Relaxed structures: TiTa2W8

In TiTa2W8, every Ti atom was replaced by Al, Zr, Nb or Hf. Each began in the structure of TiTa2W8, and the atoms and the lattice relaxed within its symmetry.

TiTa2W8 (C2/m), relaxed in PBEsol:
{"group": "C2/m", "cell": {"a": 16.173, "b": 3.161, "c": 7.104, "beta": 105.35}, "sites": [["Ta", "4i", 0.2272, 0.5, 0.6409], ["Ti", "2a", 0, 0, 0], ["W", "4i", 0.0457, 0.5, 0.7248], ["W", "4i", 0.089, 0, 0.4509], ["W", "4i", 0.1352, 0.5, 0.1802], ["W", "4i", 0.1797, 0, 0.9122]]}

TiTa2W8 (C2/m), relaxed in HSE06:
{"group": "C2/m", "cell": {"a": 16.241, "b": 3.167, "c": 7.158, "beta": 105.71}, "sites": [["Ta", "4i", 0.2272, 0.5, 0.642], ["Ti", "2a", 0, 0, 0], ["W", "4i", 0.046, 0.5, 0.7236], ["W", "4i", 0.0888, 0, 0.45], ["W", "4i", 0.1355, 0.5, 0.1803], ["W", "4i", 0.1793, 0, 0.9132]]}

TiTa2W8 (C2/m), relaxed in HISS:
{"group": "C2/m", "cell": {"a": 16.195, "b": 3.164, "c": 7.157, "beta": 105.84}, "sites": [["Ta", "4i", 0.2271, 0.5, 0.6422], ["Ti", "2a", 0, 0, 0], ["W", "4i", 0.0462, 0.5, 0.7234], ["W", "4i", 0.0886, 0, 0.4494], ["W", "4i", 0.1356, 0.5, 0.1805], ["W", "4i", 0.1792, 0, 0.9137]]}

AlTa2W8 (C2/m), relaxed in PBEsol:
{"group": "C2/m", "cell": {"a": 16.102, "b": 3.172, "c": 7.103, "beta": 105.2}, "sites": [["Al", "2a", 0, 0, 0], ["Ta", "4i", 0.2258, 0.5, 0.6411], ["W", "4i", 0.0455, 0.5, 0.7227], ["W", "4i", 0.0887, 0, 0.4459], ["W", "4i", 0.1375, 0.5, 0.1817], ["W", "4i", 0.1772, 0, 0.9121]]}

AlTa2W8 (C2/m), relaxed in HSE06:
{"group": "C2/m", "cell": {"a": 16.117, "b": 3.189, "c": 7.141, "beta": 105.17}, "sites": [["Al", "2a", 0, 0, 0], ["Ta", "4i", 0.2255, 0.5, 0.6424], ["W", "4i", 0.0454, 0.5, 0.7226], ["W", "4i", 0.0886, 0, 0.4461], ["W", "4i", 0.1377, 0.5, 0.1826], ["W", "4i", 0.1762, 0, 0.9141]]}

AlTa2W8 (C2/m), relaxed in HISS:
{"group": "C2/m", "cell": {"a": 16.083, "b": 3.186, "c": 7.122, "beta": 105.22}, "sites": [["Al", "2a", 0, 0, 0], ["Ta", "4i", 0.2254, 0.5, 0.6424], ["W", "4i", 0.0455, 0.5, 0.7229], ["W", "4i", 0.0884, 0, 0.4457], ["W", "4i", 0.1375, 0.5, 0.1827], ["W", "4i", 0.1761, 0, 0.9146]]}

ZrTa2W8 (C2/m), relaxed in PBEsol:
{"group": "C2/m", "cell": {"a": 16.344, "b": 3.184, "c": 7.167, "beta": 105.27}, "sites": [["Ta", "4i", 0.2272, 0.5, 0.6408], ["W", "4i", 0.0471, 0.5, 0.7193], ["W", "4i", 0.0899, 0, 0.4536], ["W", "4i", 0.1388, 0.5, 0.1849], ["W", "4i", 0.1811, 0, 0.9123], ["Zr", "2a", 0, 0, 0]]}

ZrTa2W8 (C2/m), relaxed in HSE06:
{"group": "C2/m", "cell": {"a": 16.424, "b": 3.189, "c": 7.221, "beta": 105.57}, "sites": [["Ta", "4i", 0.2272, 0.5, 0.642], ["W", "4i", 0.0475, 0.5, 0.7181], ["W", "4i", 0.0895, 0, 0.4531], ["W", "4i", 0.1392, 0.5, 0.1853], ["W", "4i", 0.1807, 0, 0.9135], ["Zr", "2a", 0, 0, 0]]}

ZrTa2W8 (C2/m), relaxed in HISS:
{"group": "C2/m", "cell": {"a": 16.394, "b": 3.183, "c": 7.222, "beta": 105.73}, "sites": [["Ta", "4i", 0.2272, 0.5, 0.6424], ["W", "4i", 0.0477, 0.5, 0.7177], ["W", "4i", 0.0894, 0, 0.4527], ["W", "4i", 0.1394, 0.5, 0.1858], ["W", "4i", 0.1806, 0, 0.9141], ["Zr", "2a", 0, 0, 0]]}

NbTa2W8 (C2/m), relaxed in PBEsol:
{"group": "C2/m", "cell": {"a": 16.242, "b": 3.175, "c": 7.128, "beta": 105.33}, "sites": [["Nb", "2a", 0, 0, 0], ["Ta", "4i", 0.227, 0.5, 0.6401], ["W", "4i", 0.0457, 0.5, 0.7241], ["W", "4i", 0.0895, 0, 0.4532], ["W", "4i", 0.1359, 0.5, 0.181], ["W", "4i", 0.1809, 0, 0.9116]]}

NbTa2W8 (C2/m), relaxed in HSE06:
{"group": "C2/m", "cell": {"a": 16.281, "b": 3.186, "c": 7.158, "beta": 105.37}, "sites": [["Nb", "2a", 0, 0, 0], ["Ta", "4i", 0.2269, 0.5, 0.6407], ["W", "4i", 0.0458, 0.5, 0.7237], ["W", "4i", 0.0893, 0, 0.4527], ["W", "4i", 0.1358, 0.5, 0.1809], ["W", "4i", 0.1808, 0, 0.9125]]}

NbTa2W8 (C2/m), relaxed in HISS:
{"group": "C2/m", "cell": {"a": 16.242, "b": 3.18, "c": 7.16, "beta": 105.46}, "sites": [["Nb", "2a", 0, 0, 0], ["Ta", "4i", 0.2269, 0.5, 0.6409], ["W", "4i", 0.0459, 0.5, 0.7235], ["W", "4i", 0.0892, 0, 0.4525], ["W", "4i", 0.1358, 0.5, 0.1811], ["W", "4i", 0.1808, 0, 0.9132]]}

HfTa2W8 (C2/m), relaxed in PBEsol:
{"group": "C2/m", "cell": {"a": 16.327, "b": 3.181, "c": 7.16, "beta": 105.3}, "sites": [["Hf", "2a", 0, 0, 0], ["Ta", "4i", 0.2271, 0.5, 0.6408], ["W", "4i", 0.0469, 0.5, 0.7196], ["W", "4i", 0.0897, 0, 0.4524], ["W", "4i", 0.1387, 0.5, 0.1844], ["W", "4i", 0.1806, 0, 0.9123]]}

HfTa2W8 (C2/m), relaxed in HSE06:
{"group": "C2/m", "cell": {"a": 16.408, "b": 3.188, "c": 7.213, "beta": 105.59}, "sites": [["Hf", "2a", 0, 0, 0], ["Ta", "4i", 0.2271, 0.5, 0.6419], ["W", "4i", 0.0474, 0.5, 0.7184], ["W", "4i", 0.0894, 0, 0.4518], ["W", "4i", 0.1392, 0.5, 0.185], ["W", "4i", 0.1803, 0, 0.9135]]}

HfTa2W8 (C2/m), relaxed in HISS:
{"group": "C2/m", "cell": {"a": 16.371, "b": 3.182, "c": 7.214, "beta": 105.74}, "sites": [["Hf", "2a", 0, 0, 0], ["Ta", "4i", 0.227, 0.5, 0.6423], ["W", "4i", 0.0476, 0.5, 0.7182], ["W", "4i", 0.0892, 0, 0.4514], ["W", "4i", 0.1393, 0.5, 0.1853], ["W", "4i", 0.1801, 0, 0.914]]}
